Crystal record: ZrMoS5 (I4mm)

This crystal was modelled from ZrMoO5 (I4mm; itself made from Ta2O5 by substitution) by replacing O by S.

Method
Structure relaxed by PBEsol in the program VASP. Relaxed separately: the machine-learned potential PET-MAD-S 1.6.

Computing times, on virtual CPUs of a shared server
Method | k-points | One run
PBEsol (VASP) | 7×7×7 | 4.4 min on 2 CPUs
PET-MAD-S 1.6 | n/a | under 1 s on 1 CPU
One run is the wall time to compute the 7-atom cell from scratch, at fixed geometry with those k-points, plus any analysis of its bands, orbitals and charges, which differs between methods.

A machine-learned potential finds that this structure, once disturbed, distorts and gains at least 177 meV per atom. The density of states is a broadened average over interpolated bands, and can be 20% or more from the value at the Fermi level itself. The formation energy's elemental references include the S8 molecule.

Structure
The crystal is tetragonal (I4mm). Its primitive cell in POSCAR format:
ZrMoS5
1.0
-3.2147 3.2147 5.8614
3.2147 -3.2147 5.8614
3.2147 3.2147 -5.8614
S Zr Mo
5 1 1
Direct
0.9897 0.9897 0
0.5103 0.9972 0
0.9972 0.5103 0
0.9972 0.9972 0.487
0.5103 0.5103 0.513
0.1935 0.1935 0
0.8019 0.8019 0

Properties
Property | Method and value
Formation energy (eV/atom) | PBEsol gives −0.458
Volume per atom (Å³) | PBEsol gives 34.61, PET-MAD-S 1.6 gives 35.15
Density of states at E_F (states/eV per atom) | PBEsol gives 0.52

It has no band gap in PBEsol, and the states at the Fermi level are mainly S p and Mo d.

Stability
At 0 K, PET-MAD-S 1.6 finds it unstable, with imaginary vibration at the zone centre (down to 62i cm⁻¹).